Trigonal Hf3MoW2C3N3 from first principles

Hf3MoW2C3N3 was built from HfMoCN (P3m1; itself made from NbN by substitution) by replacing 66.7% of the Mo by W in an ordered pattern.

How was it computed?
Structure relaxed by PBEsol in the program VASP. Relaxed separately: the machine-learned potential MACE-MPA-0.

Computing times, on virtual CPUs of a shared server
Method | k-points | One run
PBEsol (VASP) | 7×7×5 | 4.1 min on 2 CPUs
r2SCAN (VASP) | 7×7×5 | 6.9 min on 2 CPUs
MACE-MPA-0 | n/a | 1 s on 1 CPU
One run is the wall time to compute the 12-atom cell from scratch, at fixed geometry with those k-points, plus any analysis of its bands, orbitals and charges, which differs between methods.

The density of states is a broadened average over interpolated bands, and can be 20% or more from the value at the Fermi level itself. The formation energy's elemental references include diamond-cubic C. The k-mesh alone can make changes of about 3% in the density of states, so its trend here is hardly resolved.

Where are the atoms?
data_Hf3MoW2C3N3
_symmetry_space_group_name_H-M 'P31m'
_symmetry_Int_Tables_number 157
_cell_length_a 5.145
_cell_length_b 5.145
_cell_length_c 5.746
_cell_angle_alpha 90
_cell_angle_beta 90
_cell_angle_gamma 120
loop_
_atom_site_label
_atom_site_fract_x
_atom_site_fract_y
_atom_site_fract_z
C1 0 0.6655 0.0189
N1 0 0.6644 0.4838
W1 0.3333 0.6667 0.247
Mo1 0 0 0.2484
Hf1 0.3333 0.6667 0.7497
Hf2 0 0 0.7501

What does the calculation predict?
Property | Method and value
Formation energy (eV/atom) | PBEsol gives −0.741, MACE-MPA-0 gives −0.552
Volume per atom (Å³) | PBEsol gives 10.98, MACE-MPA-0 gives 11.26
Bulk modulus (GPa) | MACE-MPA-0 gives 222
Density of states within 0.4 eV of E_F (states/eV per atom) | PBEsol gives 0.36

It has no band gap in PBEsol.

What is known of its stability?
At 0 K, MACE-MPA-0 finds no imaginary vibration in a supercell of 48 atoms.